Relaxed structures from a DFT study of interstitial Si in C (Fd-3m)

They can include metastable forms, forms that only their symmetry keeps from distorting, and reference structures, such as a clean host or a free molecule. Many lattices were held, and may come from another functional.

A supercell with the defect (64 C and 1 Si atoms, charge -1, net moment 1 μB), relaxed in r2SCAN:
65
Lattice="0 0 7.1222 0 -7.1222 0 7.1222 0 0" pbc="T T T"
C 0.544 -6.81 0.313
C 5.683 -4.81 0.321
C 4.022 -6.689 0.434
C 2.302 -4.899 0.388
C 3.993 -3.103 0.445
C 2.242 -1.363 0.444
C 5.794 -1.349 0.449
C 0.458 -3.145 0.464
C 3.158 -5.805 1.317
Si 6.691 -5.808 1.315
C 1.51 -4.001 1.279
C 4.867 -3.974 1.326
C 3.124 -2.222 1.336
C 1.371 -0.488 1.314
C 4.872 -0.488 1.35
C 6.676 -2.236 1.36
C 0.952 -5.034 2.088
C 2.302 -6.735 2.223
C 4.019 -4.9 2.222
C 2.267 -3.101 2.214
C 0.448 -1.347 2.224
C 3.98 -1.343 2.223
C 5.683 -6.802 2.313
C 5.697 -3.02 2.272
C 6.856 -4.66 2.463
C 1.51 -5.844 3.121
C 4.867 -5.797 3.149
C 3.134 -4.001 3.122
C 1.325 -2.238 3.11
C 4.842 -2.171 3.127
C 3.133 -0.473 3.109
C 6.666 -0.468 3.133
C 6.454 -3.782 3.341
C 0.458 -6.659 3.978
C 3.993 -6.678 4.019
C 2.267 -4.909 4.021
C 3.988 -3.101 4.021
C 2.218 -1.342 3.997
C 5.785 -1.328 4.031
C 5.697 -4.851 4.103
C 0.419 -3.069 4.054
C 3.124 -5.786 4.9
C 6.676 -5.763 4.887
C 1.325 -4.013 4.885
C 3.1 -2.224 4.899
C 6.675 -2.2 4.922
C 1.333 -0.445 4.881
C 4.898 -0.436 4.902
C 4.842 -3.995 4.951
C 2.242 -6.679 5.76
C 5.794 -6.674 5.774
C 0.448 -4.899 5.776
C 3.98 -4.899 5.78
C 2.218 -3.126 5.781
C 5.785 -3.092 5.794
C 0.437 -1.35 5.773
C 4.007 -1.334 5.789
C 1.371 -5.809 6.635
C 4.872 -5.773 6.635
C 3.133 -4.014 6.65
C 6.697 -0.485 6.637
C 6.666 -3.989 6.654
C 1.333 -2.242 6.677
C 4.898 -2.221 6.686
C 3.121 -0.452 6.671

A supercell with the defect (216 C and 1 Si atoms, charge -1, net moment 1 μB), relaxed in r2SCAN:
217
Lattice="0 0 10.6834 0 -10.6834 0 10.6834 0 0" pbc="T T T"
C 0.548 -10.376 0.307
C 9.233 -8.366 0.32
C 4.035 -10.253 0.43
C 7.559 -10.242 0.44
C 2.32 -8.462 0.379
C 5.791 -8.458 0.439
C 4.024 -6.674 0.435
C 7.537 -6.653 0.448
C 2.231 -4.9 0.446
C 5.781 -4.888 0.444
C 0.448 -3.125 0.443
C 4.013 -3.126 0.441
C 7.565 -3.118 0.444
C 2.255 -1.37 0.437
C 9.349 -1.351 0.439
C 5.792 -1.345 0.44
C 0.459 -6.702 0.465
C 9.347 -4.9 0.452
C 3.169 -9.369 1.314
Si 10.25 -9.366 1.317
C 6.677 -9.348 1.334
C 1.523 -7.558 1.275
C 4.907 -7.566 1.332
C 8.412 -7.526 1.33
C 3.145 -5.768 1.337
C 6.657 -5.766 1.335
C 1.336 -4.012 1.337
C 4.898 -4.004 1.335
C 8.45 -4.001 1.34
C 3.134 -2.247 1.329
C 6.665 -2.241 1.337
C 10.24 -2.233 1.333
C 1.381 -0.493 1.311
C 4.912 -0.458 1.329
C 8.419 -0.49 1.348
C 10.23 -5.789 1.366
C 0.961 -8.59 2.093
C 2.32 -10.304 2.221
C 5.791 -10.244 2.225
C 4.029 -8.462 2.221
C 7.558 -8.453 2.229
C 2.281 -6.653 2.216
C 5.783 -6.669 2.227
C 0.442 -4.897 2.233
C 4.018 -4.887 2.223
C 7.528 -4.857 2.235
C 2.23 -3.123 2.224
C 5.777 -3.117 2.226
C 9.345 -3.116 2.228
C 4.033 -1.361 2.223
C 7.539 -1.364 2.222
C 0.451 -1.347 2.219
C 9.233 -10.363 2.317
C 9.243 -6.569 2.277
C 10.423 -8.213 2.47
C 1.523 -9.407 3.125
C 4.907 -9.351 3.117
C 3.147 -7.561 3.122
C 6.667 -7.559 3.123
C 1.326 -5.789 3.116
C 4.898 -5.779 3.12
C 8.384 -5.712 3.134
C 3.115 -4.008 3.116
C 6.656 -3.986 3.12
C 10.233 -4 3.123
C 1.338 -2.23 3.114
C 4.901 -2.236 3.115
C 8.452 -2.23 3.121
C 3.165 -0.486 3.108
C 6.667 -0.452 3.121
C 10.227 -0.472 3.133
C 8.412 -9.352 3.156
C 10.004 -7.334 3.349
C 0.459 -10.218 3.981
C 4.024 -10.247 4.009
C 7.537 -10.235 4.03
C 2.281 -8.467 4.03
C 5.783 -8.456 4.013
C 4.016 -6.673 4.01
C 7.529 -6.653 4.029
C 2.222 -4.899 4.005
C 5.776 -4.885 4.012
C 9.327 -4.865 4.025
C 0.444 -3.115 4.01
C 4.003 -3.118 4.007
C 7.559 -3.108 4.013
C 9.352 -1.351 4.027
C 2.234 -1.341 3.999
C 5.784 -1.34 4.009
C 9.243 -8.406 4.113
C 0.415 -6.615 4.068
C 3.145 -9.345 4.915
C 6.657 -9.347 4.917
C 10.23 -9.317 4.894
C 1.327 -7.567 4.893
C 4.898 -7.563 4.904
C 3.113 -5.787 4.895
C 6.655 -5.773 4.91
C 10.229 -5.739 4.944
C 1.332 -4.004 4.9
C 4.888 -4.002 4.9
C 8.447 -3.989 4.91
C 3.115 -2.228 4.896
C 6.674 -2.221 4.9
C 10.236 -2.231 4.908
C 1.338 -0.437 4.887
C 4.9 -0.449 4.9
C 8.453 -0.443 4.903
C 8.384 -7.549 4.971
C 2.231 -10.236 5.783
C 5.781 -10.239 5.794
C 9.347 -10.23 5.783
C 4.018 -8.459 5.796
C 0.442 -8.45 5.786
C 7.528 -8.448 5.825
C 2.222 -6.677 5.783
C 5.776 -6.67 5.797
C 9.327 -6.657 5.818
C 0.436 -4.873 5.809
C 4 -4.895 5.788
C 7.558 -4.887 5.796
C 2.225 -3.116 5.784
C 5.783 -3.113 5.789
C 9.345 -3.11 5.798
C 0.447 -1.332 5.782
C 4.006 -1.337 5.784
C 7.565 -1.333 5.791
C 1.336 -9.346 6.671
C 4.898 -9.348 6.679
C 8.45 -9.343 6.682
C 3.116 -7.566 6.674
C 6.656 -7.563 6.697
C 10.233 -7.559 6.683
C 1.332 -5.783 6.679
C 4.888 -5.783 6.68
C 8.447 -5.773 6.694
C 3.113 -4.006 6.676
C 6.672 -4.001 6.682
C 10.235 -3.995 6.688
C 1.336 -2.227 6.671
C 4.895 -2.226 6.677
C 8.455 -2.221 6.68
C 3.118 -0.448 6.671
C 6.676 -0.445 6.678
C 10.239 -0.442 6.671
C 0.448 -10.24 7.558
C 4.013 -10.241 7.556
C 7.565 -10.239 7.564
C 2.23 -8.459 7.559
C 5.777 -8.456 7.566
C 9.345 -8.454 7.567
C 0.444 -6.673 7.568
C 4.003 -6.676 7.565
C 7.559 -6.67 7.575
C 2.225 -4.898 7.566
C 5.783 -4.894 7.57
C 9.345 -4.885 7.573
C 0.444 -3.12 7.563
C 4.006 -3.118 7.565
C 7.566 -3.112 7.57
C 2.23 -1.341 7.557
C 5.788 -1.337 7.566
C 9.349 -1.337 7.561
C 3.134 -9.354 8.436
C 6.665 -9.346 8.442
C 4.901 -7.567 8.447
C 10.242 -2.243 8.44
C 1.343 -0.456 8.438
C 10.24 -9.35 8.45
C 1.338 -7.569 8.452
C 8.452 -7.561 8.453
C 3.115 -5.787 8.455
C 6.674 -5.782 8.462
C 10.236 -5.775 8.452
C 1.336 -4.011 8.456
C 4.895 -4.006 8.457
C 8.455 -4.003 8.461
C 3.118 -2.231 8.452
C 6.678 -2.225 8.458
C 4.9 -0.449 8.451
C 8.459 -0.447 8.451
C 2.255 -10.245 9.313
C 5.792 -10.243 9.338
C 9.349 -10.244 9.332
C 0.451 -8.464 9.335
C 4.033 -8.46 9.321
C 7.539 -8.46 9.319
C 2.234 -6.683 9.342
C 5.784 -6.674 9.343
C 9.352 -6.656 9.332
C 4.006 -4.899 9.345
C 2.23 -3.126 9.342
C 5.788 -3.117 9.346
C 9.349 -3.121 9.346
C 0.445 -1.372 9.31
C 4.013 -1.343 9.34
C 7.571 -1.337 9.346
C 0.447 -4.901 9.35
C 7.565 -4.892 9.35
C 1.381 -9.372 10.19
C 4.912 -9.353 10.225
C 8.419 -9.335 10.193
C 3.165 -7.575 10.197
C 6.667 -7.562 10.231
C 10.227 -7.55 10.21
C 1.338 -5.796 10.245
C 4.9 -5.782 10.234
C 8.453 -5.78 10.24
C 3.118 -4.012 10.235
C 6.676 -4.005 10.238
C 10.239 -4.012 10.241
C 1.343 -2.244 10.227
C 4.9 -2.231 10.234
C 8.459 -2.231 10.236
C 3.133 -0.457 10.226
C 10.257 -0.498 10.185
C 6.679 -0.449 10.233

A supercell with the defect (64 C and 1 Si atoms, charge -1, net moment 1 μB), relaxed in HSE06 with r2SCAN's correction to the forces for the k-mesh:
65
Lattice="0 0 7.0868 0 -7.0868 0 7.0868 0 0" pbc="T T T"
C 0.545 -6.778 0.306
C 5.651 -4.78 0.316
C 4.002 -6.653 0.431
C 2.289 -4.873 0.386
C 3.972 -3.086 0.442
C 2.231 -1.354 0.441
C 5.765 -1.34 0.446
C 0.456 -3.127 0.462
C 3.139 -5.771 1.313
Si 6.656 -5.779 1.306
C 1.499 -3.973 1.272
C 4.842 -3.95 1.321
C 3.107 -2.207 1.331
C 1.362 -0.481 1.31
C 4.845 -0.482 1.343
C 6.641 -2.221 1.354
C 0.948 -5.007 2.078
C 2.289 -6.698 2.211
C 3.999 -4.873 2.211
C 2.255 -3.083 2.204
C 0.445 -1.337 2.213
C 3.959 -1.334 2.212
C 5.651 -6.768 2.304
C 5.669 -3.004 2.258
C 6.816 -4.632 2.453
C 1.499 -5.813 3.112
C 4.842 -5.763 3.134
C 3.117 -3.977 3.107
C 1.318 -2.222 3.096
C 4.816 -2.156 3.114
C 3.116 -0.466 3.096
C 6.632 -0.463 3.12
C 6.419 -3.754 3.331
C 0.456 -6.623 3.958
C 3.972 -6.642 3.999
C 2.255 -4.88 4.002
C 0.42 -3.051 4.034
C 3.968 -3.084 4.001
C 2.208 -1.332 3.977
C 5.756 -1.32 4.01
C 5.669 -4.826 4.081
C 3.107 -5.754 4.877
C 6.641 -5.73 4.864
C 1.318 -3.989 4.862
C 4.816 -3.971 4.929
C 3.083 -2.208 4.877
C 6.64 -2.186 4.899
C 1.324 -0.439 4.859
C 4.871 -0.43 4.878
C 2.231 -6.644 5.731
C 5.765 -6.639 5.745
C 0.445 -4.872 5.748
C 0.435 -1.341 5.743
C 3.959 -4.873 5.751
C 2.208 -3.108 5.752
C 5.756 -3.074 5.764
C 3.987 -1.325 5.76
C 1.362 -5.774 6.604
C 4.845 -5.742 6.603
C 3.116 -3.989 6.618
C 6.632 -3.965 6.622
C 1.324 -2.226 6.645
C 6.659 -0.48 6.604
C 3.103 -0.445 6.639
C 4.871 -2.206 6.654

A supercell with the defect (64 C and 1 Si atoms, charge -1, net moment 1 μB), relaxed in PBEsol with r2SCAN's correction to the forces for the k-mesh:
65
Lattice="0 0 7.1099 0 -7.1099 0 7.1099 0 0" pbc="T T T"
C 0.551 -6.803 0.304
C 5.666 -4.793 0.316
C 4.014 -6.676 0.432
C 2.296 -4.89 0.388
C 3.985 -3.095 0.443
C 2.239 -1.359 0.442
C 5.784 -1.344 0.448
C 0.457 -3.137 0.463
C 3.149 -5.79 1.318
Si 6.677 -5.802 1.306
C 1.504 -3.984 1.276
C 4.858 -3.964 1.326
C 3.117 -2.215 1.335
C 1.367 -0.483 1.314
C 4.86 -0.483 1.347
C 6.663 -2.228 1.358
C 0.952 -5.021 2.087
C 2.296 -6.72 2.218
C 4.012 -4.889 2.218
C 2.263 -3.092 2.211
C 0.447 -1.341 2.22
C 3.971 -1.339 2.218
C 5.666 -6.792 2.315
C 5.688 -3.014 2.264
C 6.835 -4.647 2.461
C 1.504 -5.832 3.124
C 4.858 -5.782 3.144
C 3.127 -3.99 3.117
C 1.323 -2.229 3.106
C 4.831 -2.163 3.125
C 3.126 -0.468 3.106
C 6.654 -0.464 3.13
C 6.44 -3.764 3.344
C 3.985 -6.665 4.012
C 0.457 -6.645 3.971
C 2.263 -4.897 4.016
C 0.424 -3.06 4.048
C 3.981 -3.094 4.014
C 2.215 -1.337 3.99
C 5.775 -1.325 4.024
C 5.688 -4.844 4.094
C 3.117 -5.773 4.893
C 6.663 -5.75 4.88
C 1.323 -4.002 4.878
C 4.831 -3.983 4.945
C 3.093 -2.215 4.893
C 6.661 -2.193 4.915
C 1.328 -0.441 4.874
C 4.887 -0.432 4.895
C 2.239 -6.666 5.749
C 5.784 -6.66 5.764
C 0.447 -4.888 5.767
C 3.972 -4.889 5.769
C 2.215 -3.118 5.771
C 5.775 -3.084 5.783
C 0.437 -1.346 5.762
C 4 -1.329 5.778
C 1.367 -5.794 6.625
C 4.86 -5.761 6.624
C 3.126 -4.002 6.64
C 6.654 -3.978 6.644
C 6.681 -0.482 6.626
C 1.328 -2.234 6.667
C 4.887 -2.213 6.676
C 3.113 -0.447 6.661
